Relaxed structures: Sr3NbFe2O9

In Sr3NbFe2O9, every O atom was replaced by S or Se. Each began in the structure of Sr3NbFe2O9, and the atoms and the lattice relaxed within its symmetry.

Sr3NbFe2O9 (P-3m1), spin-polarized, relaxed in OFR2 (VASP):
{"group": "P-3m1", "cell": {"a": 5.489, "c": 6.74}, "sites": [["Fe", "2d", "1/3", "2/3", 0.8438], ["Nb", "1b", 0, 0, 0.5], ["O", "3e", 0, 0.5, 0], ["O", "6i", 0.1685, 0.3369, 0.6698], ["Sr", "1a", 0, 0, 0], ["Sr", "2d", "1/3", "2/3", 0.3246]]}

Sr3NbFe2S9 (P-3m1), spin-polarized, unstable to distortion according to a learned potential, relaxed in OFR2 (VASP):
{"group": "P-3m1", "cell": {"a": 6.623, "c": 8.086}, "sites": [["Fe", "2d", "1/3", "2/3", 0.8534], ["Nb", "1b", 0, 0, 0.5], ["S", "3e", 0, 0.5, 0], ["S", "6i", 0.1717, 0.3434, 0.6708], ["Sr", "1a", 0, 0, 0], ["Sr", "2d", "1/3", "2/3", 0.3398]]}

Sr3NbFe2Se9 (P-3m1), spin-polarized, unstable to distortion according to a learned potential, relaxed in r2SCAN (VASP) (doubtful):
{"group": "P-3m1", "cell": {"a": 7.032, "c": 8.732}, "sites": [["Fe", "2d", "1/3", "2/3", 0.8484], ["Nb", "1b", 0, 0, 0.5], ["Se", "3e", 0, 0.5, 0], ["Se", "6i", 0.1705, 0.341, 0.6682], ["Sr", "1a", 0, 0, 0], ["Sr", "2d", "1/3", "2/3", 0.3421]]}

Sr3NbFe2Se9 (P-3m1), spin-polarized, unstable to distortion according to a learned potential, relaxed in OFR2 (VASP):
{"group": "P-3m1", "cell": {"a": 6.962, "c": 8.518}, "sites": [["Fe", "2d", "1/3", "2/3", 0.8541], ["Nb", "1b", 0, 0, 0.5], ["Se", "3e", 0, 0.5, 0], ["Se", "6i", 0.1723, 0.3446, 0.6699], ["Sr", "1a", 0, 0, 0], ["Sr", "2d", "1/3", "2/3", 0.3418]]}
